Relaxed structures: Mn2Ga3

Films of Mn2Ga3 were cut with (100) or (110) faces. Each has the bulk's composition, and bare surfaces. Indices refer to the conventional cell of the ordered crystal (P4/m). On the cubic axes of the simpler crystal in which Mn and Ga aren't told apart, (100) is of the type {310} and (110) is of the type {210}. The in-plane lattice was held at the bulk's, and all atoms relaxed.

The (100) surface of Mn2Ga3 (P4/m), 9.0 Å film, spin-polarized, relaxed in r2SCAN:
15
Lattice="6.0942 0 0 0 3.8438 0 0 0 21.1858" pbc="T T F"
Ga 5.542 1.922 6.389
Mn 1.236 0 6.8
Ga 3.025 1.922 7.317
Mn 4.814 0 8.152
Ga 0.656 1.922 8.711
Mn 2.309 0 9.427
Ga 4.147 1.922 9.854
Ga 0 0 10.593
Ga 1.947 1.922 11.332
Mn 3.786 0 11.759
Ga 5.438 1.922 12.475
Mn 1.28 0 13.034
Ga 3.069 1.922 13.869
Mn 4.858 0 14.386
Ga 0.553 1.922 14.797

The (100) surface of Mn2Ga3 (P4/m), 9.0 Å film, spin-polarized, relaxed in PBEsol:
15
Lattice="5.9959 0 0 0 3.6853 0 0 0 21.1858" pbc="T T F"
Ga 5.527 1.843 6.4
Mn 1.231 0 7.012
Ga 3.027 1.843 7.363
Mn 4.777 0 8.263
Ga 0.665 1.843 8.711
Mn 2.264 0 9.445
Ga 4.052 1.843 9.865
Ga 0 0 10.593
Ga 1.944 1.843 11.321
Mn 3.732 0 11.741
Ga 5.331 1.843 12.475
Mn 1.219 0 12.923
Ga 2.969 1.843 13.823
Mn 4.765 0 14.174
Ga 0.469 1.843 14.785

The (110) surface of Mn2Ga3 (P4/m), 8.5 Å film, spin-polarized, relaxed in r2SCAN:
20
Lattice="3.8438 0 0 0 8.6186 0 0 0 20.84" pbc="T T F"
Ga 1.922 5.288 6.363
Mn 0 0.874 6.582
Ga 1.922 2.57 7.107
Mn 0 6.761 7.503
Ga 0 4.178 7.97
Ga 1.922 8.565 8.118
Mn 0 1.848 9.128
Ga 1.922 6.063 9.162
Ga 1.922 3.444 10.071
Mn 0 7.834 10.117
Mn 0 5.093 10.723
Ga 1.922 0.865 10.769
Mn 0 2.461 11.712
Ga 1.922 6.865 11.678
Ga 1.922 4.363 12.722
Ga 0 0.132 12.87
Mn 0 6.167 13.337
Ga 1.922 1.739 13.733
Mn 0 3.435 14.258
Ga 1.922 7.639 14.477

The (110) surface of Mn2Ga3 (P4/m), 8.5 Å film, spin-polarized, relaxed in PBEsol:
20
Lattice="3.6853 0 0 0 8.4795 0 0 0 20.84" pbc="T T F"
Ga 1.843 5.249 6.453
Mn 0 0.789 6.745
Ga 1.843 2.538 7.078
Mn 0 6.628 7.627
Ga 0 4.139 8.15
Ga 1.843 8.431 8.234
Mn 0 1.801 9.113
Ga 1.843 5.969 9.215
Mn 0 7.712 10.045
Ga 1.843 3.356 10.083
Ga 1.843 0.884 10.757
Mn 0 5.007 10.795
Ga 1.843 6.75 11.624
Mn 0 2.438 11.727
Ga 1.843 4.288 12.606
Ga 0 0.1 12.69
Mn 0 6.091 13.213
Ga 1.843 1.701 13.762
Mn 0 3.45 14.095
Ga 1.843 7.47 14.387
